Relaxed structures: Cu2ZnGeS4

In Cu2ZnGeS4, one Ge atom in 4 was replaced by C, W or Ir. All runs used one cell of 32 atoms, in which the atoms and the lattice relaxed.

Cu2ZnGeS4 (Pmn21), relaxed in HSE12s:
{"group": "Pmn2_1", "cell": {"a": 7.46, "b": 6.571, "c": 6.213}, "sites": [["Cu", "4b", 0.2486, 0.8294, 0.0007], ["Ge", "2a", 0, 0.3323, 0.9934], ["S", "2a", 0, 0.3244, 0.3518], ["S", "2a", 0, 0.6498, 0.8726], ["S", "4b", 0.2413, 0.1662, 0.8745], ["Zn", "2a", 0, 0.6538, 0.4924]]}

C substituting for Ge in Cu2ZnGeS4 (Pmn21), 1 in 4, relaxed in r2SCAN:
32
Lattice="0 -6.4049 6.1007 0 6.3913 6.0864 -7.3108 -0.0068 6.0935" pbc="T T T"
Cu -1.777 1.121 2.9
Zn 0 -2.24 3.215
S -1.881 -0.99 3.834
S 0 2.027 3.954
S 0 -4.328 4.237
C 0 -4.28 6.136
Cu -1.753 -1.178 6.103
Cu -5.587 -0.992 6.095
Zn -3.704 2.198 6.117
Ge 0 2.093 6.183
S 0 -2.51 6.742
S -1.529 -5.21 6.771
S -5.782 1.189 6.763
S -3.71 -2.023 6.929
S -1.8 0.98 6.943
S 0 4.175 6.961
Cu -5.534 1.114 8.994
Zn 0 -2.3 9.083
Ge -3.657 -2.127 9.168
Cu -1.754 1.107 9.227
Ge -3.654 4.271 9.161
S -3.63 -4.242 9.878
S -1.823 -1.077 9.912
S -5.43 -0.997 9.927
S -3.681 2.157 9.871
S -5.488 5.321 9.905
Cu -5.558 -1.185 12.197
Cu -1.724 -0.999 12.189
Zn -3.607 2.191 12.211
S -3.6 -2.029 13.022
S -5.511 0.973 13.037
Cu -5.557 1.1 15.321

C substituting for Ge in Cu2ZnGeS4 (Pmn21), 1 in 4, relaxed in PBEsol:
32
Lattice="0 -6.3486 6.0577 0 6.3351 6.0435 -7.27 -0.0068 6.0506" pbc="T T T"
Cu -1.769 1.116 2.879
Zn 0 -2.218 3.197
S -1.858 -0.963 3.816
S 0 2.001 3.907
S 0 -4.298 4.199
C 0 -4.244 6.09
Cu -1.749 -1.17 6.061
Cu -5.559 -0.986 6.051
Ge 0 2.076 6.142
Zn -3.677 2.174 6.076
S -1.522 -5.168 6.723
S 0 -2.478 6.685
S -5.748 1.174 6.715
S -3.694 -1.994 6.858
S -1.8 0.953 6.91
S 0 4.165 6.917
Cu -5.501 1.109 8.929
Zn 0 -2.277 9.009
Ge -3.639 -2.11 9.105
Ge -3.631 4.232 9.097
Cu -1.748 1.1 9.168
S -3.607 -4.233 9.808
S -3.663 2.109 9.801
S -5.471 5.286 9.845
S -1.799 -1.055 9.852
S -5.412 -0.97 9.867
Cu -5.521 -1.177 12.111
Cu -1.711 -0.993 12.102
Zn -3.593 2.167 12.127
S -3.576 -2.001 12.909
S -5.47 0.946 12.96
Cu -5.522 1.093 15.219

C substituting for Ge in Cu2ZnGeS4 (Pmn21), 1 in 4, relaxed in r2SCAN+D3(BJ)-ATM:
32
Lattice="0 -6.3779 6.0789 0 6.3641 6.0645 -7.2791 -0.0069 6.0717" pbc="T T T"
Cu -1.771 1.116 2.888
Zn 0 -2.229 3.205
S -1.871 -0.983 3.822
S 0 2.017 3.94
S 0 -4.309 4.22
C 0 -4.263 6.113
Cu -1.743 -1.174 6.082
Cu -5.563 -0.988 6.072
Zn -3.687 2.186 6.096
Ge 0 2.084 6.161
S -1.525 -5.189 6.746
S 0 -2.497 6.719
S -5.754 1.182 6.739
S -3.695 -2.013 6.902
S -1.794 0.973 6.92
S 0 4.159 6.938
Zn 0 -2.29 9.049
Cu -5.508 1.109 8.959
Ge -3.642 -2.118 9.135
Ge -3.638 4.253 9.128
Cu -1.745 1.103 9.193
S -3.614 -4.226 9.844
S -3.665 2.145 9.837
S -1.812 -1.071 9.878
S -5.408 -0.99 9.893
S -5.467 5.3 9.87
Cu -1.716 -0.994 12.144
Cu -5.536 -1.18 12.153
Zn -3.592 2.179 12.168
S -3.584 -2.02 12.974
S -5.485 0.966 12.992
Cu -5.534 1.096 15.265

C substituting for Ge in Cu2ZnGeS4 (Pmn21), 1 in 4, relaxed in HSE06:
32
Lattice="0 -6.4697 6.135 0 6.4557 6.1204 -7.3492 -0.007 6.1277" pbc="T T T"
Cu -1.785 1.136 2.92
Zn 0 -2.265 3.251
S -1.905 -1.012 3.84
S 0 2.05 4.003
S 0 -4.362 4.293
Cu -1.768 -1.197 6.138
Cu -5.633 -1.011 6.124
C 0 -4.325 6.17
Ge 0 2.107 6.223
Zn -3.727 2.237 6.151
S -1.512 -5.245 6.789
S 0 -2.574 6.781
S -5.837 1.218 6.782
S -3.735 -2.05 6.99
S -1.801 1.006 6.964
S 0 4.174 7.012
Cu -5.564 1.129 9.048
Zn 0 -2.343 9.142
Ge -3.676 -2.144 9.218
Ge -3.673 4.318 9.211
Cu -1.77 1.119 9.283
S -3.649 -4.247 9.933
S -1.842 -1.103 9.946
S -3.7 2.216 9.926
S -5.507 5.36 9.938
S -5.444 -1.019 9.967
Cu -5.581 -1.204 12.265
Cu -1.716 -1.018 12.252
Zn -3.622 2.23 12.279
S -3.615 -2.057 13.118
S -5.548 0.999 13.092
Cu -5.579 1.112 15.41

C substituting for Ge in Cu2ZnGeS4 (Pmn21), 1 in 4, relaxed in HSE12s:
32
Lattice="0 -6.4961 6.1428 0 6.4825 6.1286 -7.3477 -0.0068 6.1357" pbc="T T T"
Cu -1.786 1.138 2.928
Zn 0 -2.276 3.26
S -1.912 -1.025 3.836
S 0 2.064 4.021
S 0 -4.371 4.314
Cu -1.77 -1.197 6.146
Cu -5.638 -1.016 6.131
C 0 -4.341 6.177
Ge 0 2.116 6.232
Zn -3.728 2.253 6.16
S -1.503 -5.257 6.791
S 0 -2.601 6.792
S -5.844 1.232 6.783
S -3.734 -2.066 7.011
S -1.796 1.021 6.962
S 0 4.17 7.027
Cu -5.561 1.131 9.063
Zn 0 -2.361 9.156
Ge -3.675 -2.154 9.229
Ge -3.673 4.336 9.221
Cu -1.773 1.12 9.295
S -3.649 -4.244 9.949
S -1.846 -1.117 9.947
S -3.699 2.246 9.941
S -5.501 5.372 9.94
S -5.435 -1.032 9.972
Cu -5.578 -1.204 12.282
Cu -1.71 -1.022 12.267
Zn -3.619 2.246 12.295
S -3.613 -2.072 13.147
S -5.551 1.015 13.098
Cu -5.575 1.113 15.431

W substituting for Ge in Cu2ZnGeS4 (Pmn21), 1 in 4, spin-polarized, relaxed in r2SCAN:
32
Lattice="0 -6.4772 6.1841 0 6.4761 6.1829 -7.4485 -0.0006 6.1835" pbc="T T T"
Zn 0 -2.237 3.093
Cu -1.887 1.094 3.1
S -1.899 -1.064 3.897
S 0 2.1 3.946
Cu -5.56 -1.111 6.183
Cu -1.845 -1.105 6.175
Zn -3.699 2.212 6.226
Ge 0 2.164 6.199
W 0 -4.359 6.265
S 0 4.285 6.933
S -1.885 -5.454 7.011
S 0 -2.181 6.989
S -5.564 1.022 7.011
S -1.801 1.055 6.973
S -3.705 -2.097 7.065
Cu -1.863 1.118 9.243
Ge -3.724 -2.153 9.319
Zn 0 -2.175 9.329
Cu -5.561 1.093 9.284
Ge -3.724 4.324 9.318
S -3.732 -4.268 10.063
S -5.549 -1.065 10.081
S -1.922 -1.032 10.089
S 0 2.088 10.139
S -3.716 2.209 10.062
S -5.526 5.445 10.089
Cu -5.603 -1.106 12.358
Cu -1.889 -1.112 12.366
Zn -3.749 2.211 12.409
S -3.743 -2.098 13.248
S -5.647 1.054 13.157
Cu -5.585 1.117 15.427

W substituting for Ge in Cu2ZnGeS4 (Pmn21), 1 in 4, spin-polarized, relaxed in PBEsol:
32
Lattice="0 -6.418 6.1411 0 6.4168 6.1397 -7.4108 -0.0006 6.1404" pbc="T T T"
Zn 0 -2.218 3.071
Cu -1.877 1.085 3.079
S -1.873 -1.041 3.879
S 0 2.074 3.89
Cu -5.534 -1.106 6.141
Cu -1.835 -1.095 6.132
W 0 -4.321 6.234
Ge 0 2.145 6.151
Zn -3.68 2.186 6.178
S 0 -2.151 6.931
S -1.803 1.03 6.939
S 0 4.274 6.886
S -1.872 -5.412 6.967
S -3.685 -2.068 6.988
S -5.539 1.005 6.967
Cu -5.534 1.084 9.22
Cu -1.848 1.115 9.183
Ge -3.704 -2.133 9.253
Zn 0 -2.146 9.262
Ge -3.706 4.285 9.253
S -3.714 -4.261 9.988
S -5.537 -1.041 10.02
S -1.898 -1.004 10.029
S -3.696 2.156 9.988
S -5.513 5.414 10.029
S 0 2.059 10.08
Cu -5.576 -1.096 12.273
Cu -1.877 -1.107 12.281
Zn -3.731 2.185 12.319
S -3.726 -2.069 13.128
S -5.608 1.029 13.079
Cu -5.563 1.115 15.323

W substituting for Ge in Cu2ZnGeS4 (Pmn21), 1 in 4, spin-polarized, relaxed in r2SCAN+D3(BJ)-ATM:
32
Lattice="0 -6.4485 6.1625 0 6.4473 6.1612 -7.4177 -0.0006 6.1618" pbc="T T T"
Zn 0 -2.226 3.081
Cu -1.879 1.089 3.09
S -1.888 -1.058 3.885
S 0 2.092 3.93
W 0 -4.341 6.247
Cu -5.537 -1.108 6.16
Cu -1.837 -1.1 6.152
Zn -3.683 2.201 6.202
Ge 0 2.154 6.176
S -1.795 1.048 6.949
S 0 4.268 6.91
S -1.881 -5.434 6.989
S 0 -2.167 6.967
S -3.689 -2.088 7.038
S -5.537 1.014 6.988
Cu -1.855 1.114 9.209
Zn 0 -2.162 9.298
Ge -3.709 -2.143 9.286
Cu -5.538 1.088 9.251
Ge -3.709 4.305 9.285
S -3.717 -4.252 10.028
S -5.529 -1.059 10.047
S -3.7 2.196 10.028
S -1.913 -1.024 10.055
S 0 2.078 10.103
S -5.505 5.424 10.054
Cu -5.581 -1.1 12.314
Cu -1.881 -1.109 12.322
Zn -3.735 2.201 12.364
S -5.623 1.048 13.111
S -3.729 -2.089 13.2
Cu -5.563 1.114 15.37

W substituting for Ge in Cu2ZnGeS4 (Pmn21), 1 in 4, spin-polarized, relaxed in HSE06:
32
Lattice="0 -6.5439 6.2217 0 6.5442 6.222 -7.4972 0.0001 6.2218" pbc="T T T"
Zn 0 -2.268 3.116
Cu -1.9 1.112 3.125
S -1.927 -1.092 3.901
S 0 2.13 4.001
Cu -5.599 -1.128 6.222
Cu -1.858 -1.12 6.214
Ge 0 2.184 6.242
W 0 -4.407 6.301
Zn -3.718 2.252 6.269
S -1.889 -5.494 7.037
S 0 -2.238 7.039
S -5.608 1.05 7.038
S -1.8 1.082 6.996
S 0 4.292 6.979
S -3.73 -2.125 7.136
Cu -5.597 1.112 9.347
Cu -1.883 1.133 9.301
Ge -3.749 -2.172 9.377
Zn 0 -2.212 9.398
Ge -3.748 4.372 9.378
S -3.756 -4.271 10.127
S -5.571 -1.092 10.123
S -1.95 -1.06 10.132
S -3.741 2.273 10.127
S -5.547 5.484 10.132
S 0 2.117 10.216
Cu -5.639 -1.12 12.435
Cu -1.898 -1.128 12.444
Zn -3.779 2.252 12.49
S -5.697 1.082 13.218
S -3.767 -2.125 13.358
Cu -5.614 1.134 15.523

W substituting for Ge in Cu2ZnGeS4 (Pmn21), 1 in 4, spin-polarized, relaxed in HSE12s:
32
Lattice="0 -6.5712 6.2281 0 6.5734 6.2304 -7.4985 0.0011 6.2293" pbc="T T T"
Zn 0 -2.28 3.121
Cu -1.902 1.115 3.13
S -1.934 -1.106 3.896
S 0 2.149 4.021
Cu -5.599 -1.136 6.23
Cu -1.858 -1.117 6.222
W 0 -4.424 6.307
Ge 0 2.196 6.25
Zn -3.717 2.269 6.278
S -1.889 -5.512 7.035
S -5.609 1.06 7.037
S -1.793 1.101 6.995
S 0 4.29 6.99
S 0 -2.259 7.052
S -3.729 -2.141 7.159
Cu -1.887 1.136 9.314
Ge -3.75 -2.181 9.388
Zn 0 -2.226 9.411
Cu -5.597 1.117 9.36
Ge -3.749 4.391 9.389
S -3.756 -4.268 10.142
S -5.564 -1.105 10.125
S -1.958 -1.075 10.134
S -3.742 2.304 10.143
S -5.541 5.497 10.135
S 0 2.135 10.234
Cu -5.64 -1.115 12.452
Cu -1.9 -1.135 12.459
Zn -3.781 2.27 12.507
S -5.705 1.102 13.224
S -3.769 -2.14 13.388
Cu -5.612 1.137 15.543

Ir substituting for Ge in Cu2ZnGeS4 (Pmn21), 1 in 4, spin-polarized, relaxed in r2SCAN:
32
Lattice="0 -6.4212 6.1338 0 6.4343 6.1476 -7.4993 0.0065 6.1407" pbc="T T T"
Cu -1.892 1.091 3.036
Zn 0 -2.259 3.123
S -1.919 -1.054 3.872
S 0 2.077 3.91
Cu -5.603 -1.044 6.15
Cu -1.811 -1.101 6.165
Zn -3.686 2.212 6.179
Ge 0 2.173 6.159
Ir 0 -4.436 6.276
S -1.964 -5.361 6.93
S 0 -2.253 6.865
S -5.536 1.066 6.937
S -1.79 1.058 6.944
S 0 4.286 6.914
S -3.734 -2.046 6.995
Zn 0 -2.164 9.188
Ge -3.747 -2.118 9.247
Cu -5.607 1.097 9.177
Cu -1.832 1.155 9.208
Ge -3.752 4.31 9.254
S -3.753 -4.234 9.975
S -5.58 -1.047 10.013
S -1.923 -1.028 10.003
S -3.746 2.194 9.982
S -5.576 5.4 10.01
S 0 2.043 10.157
Cu -5.688 -1.095 12.306
Cu -1.897 -1.037 12.29
Zn -3.814 2.218 12.32
S -3.765 -2.04 13.135
S -5.71 1.065 13.084
Cu -5.667 1.161 15.349

Ir substituting for Ge in Cu2ZnGeS4 (Pmn21), 1 in 4, spin-polarized, relaxed in PBEsol:
32
Lattice="0 -6.3683 6.092 0 6.3812 6.1056 -7.4506 0.0065 6.0988" pbc="T T T"
Cu -1.884 1.085 3.024
Zn 0 -2.242 3.094
S -1.89 -1.03 3.855
S 0 2.054 3.854
Cu -1.803 -1.088 6.119
Cu -5.563 -1.047 6.108
Zn -3.666 2.186 6.138
Ge 0 2.159 6.114
Ir 0 -4.398 6.24
S 0 -2.22 6.807
S -1.942 -5.329 6.89
S -3.704 -2.023 6.921
S -5.508 1.046 6.897
S -1.793 1.035 6.91
S 0 4.284 6.864
Zn 0 -2.136 9.118
Cu -5.567 1.091 9.123
Cu -1.823 1.146 9.149
Ge -3.723 -2.1 9.184
Ge -3.728 4.275 9.191
S -3.732 -4.229 9.907
S -1.896 -1.001 9.947
S -3.719 2.146 9.914
S -5.56 -1.024 9.954
S -5.555 5.374 9.954
S 0 2.022 10.09
Cu -5.648 -1.081 12.218
Cu -1.887 -1.041 12.207
Zn -3.784 2.192 12.237
S -3.747 -2.016 13.02
S -5.658 1.041 13.009
Cu -5.628 1.152 15.248

Ir substituting for Ge in Cu2ZnGeS4 (Pmn21), 1 in 4, spin-polarized, relaxed in r2SCAN+D3(BJ)-ATM:
32
Lattice="0 -6.3925 6.1115 0 6.4059 6.1256 -7.4689 0.0067 6.1185" pbc="T T T"
Cu -1.883 1.087 3.026
Zn 0 -2.248 3.112
S -1.909 -1.048 3.859
S 0 2.069 3.894
Cu -1.804 -1.095 6.141
Cu -5.581 -1.042 6.126
Ge 0 2.165 6.137
Zn -3.667 2.203 6.155
Ir 0 -4.422 6.258
S 0 -2.241 6.84
S -1.962 -5.341 6.906
S -5.507 1.059 6.913
S -1.783 1.052 6.92
S 0 4.272 6.891
S -3.718 -2.036 6.967
Cu -5.586 1.093 9.144
Zn 0 -2.15 9.154
Ge -3.732 -2.108 9.213
Cu -1.826 1.151 9.175
Ge -3.737 4.291 9.22
S -3.738 -4.218 9.94
S -3.731 2.181 9.947
S -5.56 -1.041 9.978
S -1.913 -1.021 9.968
S -5.556 5.378 9.975
S 0 2.033 10.121
Cu -1.888 -1.036 12.244
Cu -5.665 -1.089 12.259
Zn -3.802 2.21 12.274
S -5.686 1.059 13.039
S -3.751 -2.029 13.086
Cu -5.643 1.158 15.293

Ir substituting for Ge in Cu2ZnGeS4 (Pmn21), 1 in 4, spin-polarized, relaxed in HSE06:
32
Lattice="0 -6.4814 6.1665 0 6.4913 6.1767 -7.5512 0.0049 6.1716" pbc="T T T"
Cu -1.9 1.11 3.047
Zn 0 -2.278 3.156
S -1.95 -1.075 3.872
S 0 2.096 3.96
Cu -5.654 -1.058 6.18
Cu -1.829 -1.127 6.193
Ge 0 2.182 6.198
Zn -3.686 2.255 6.206
Ir 0 -4.495 6.318
S -1.979 -5.386 6.939
S 0 -2.325 6.902
S -5.572 1.1 6.944
S -1.785 1.076 6.965
S 0 4.281 6.957
S -3.768 -2.066 7.055
Zn 0 -2.21 9.25
Cu -5.651 1.115 9.218
Ge -3.774 -2.136 9.294
Cu -1.855 1.164 9.266
Ge -3.777 4.35 9.299
S -3.775 -4.238 10.023
S -5.601 -1.071 10.043
S -1.948 -1.06 10.032
S -3.777 2.248 10.029
S -5.603 5.426 10.037
S 0 2.065 10.241
Cu -5.723 -1.122 12.365
Cu -1.897 -1.053 12.352
Zn -3.865 2.26 12.378
S -5.767 1.081 13.137
S -3.783 -2.061 13.227
Cu -5.696 1.169 15.437

Ir substituting for Ge in Cu2ZnGeS4 (Pmn21), 1 in 4, spin-polarized, relaxed in HSE12s:
32
Lattice="0 -6.505 6.1736 0 6.5149 6.1839 -7.5573 0.0049 6.1787" pbc="T T T"
Cu -1.905 1.114 3.052
Zn 0 -2.285 3.164
S -1.96 -1.089 3.866
S 0 2.108 3.979
Cu -5.661 -1.064 6.187
Cu -1.833 -1.13 6.199
Ge 0 2.188 6.206
Zn -3.683 2.272 6.213
Ir 0 -4.508 6.325
S -1.979 -5.394 6.935
S 0 -2.347 6.915
S -5.578 1.116 6.94
S -1.779 1.091 6.965
S 0 4.275 6.969
S -3.773 -2.078 7.077
Cu -5.652 1.119 9.231
Zn 0 -2.227 9.268
Ge -3.777 -2.145 9.303
Cu -1.863 1.163 9.281
Ge -3.78 4.365 9.308
S -3.776 -4.234 10.037
S -5.598 -1.084 10.044
S -1.956 -1.077 10.033
S -3.781 2.275 10.042
S -5.601 5.433 10.038
S 0 2.079 10.264
Cu -5.724 -1.125 12.378
Cu -1.896 -1.059 12.366
Zn -3.874 2.277 12.392
S -5.778 1.096 13.144
S -3.784 -2.074 13.255
Cu -5.694 1.168 15.46
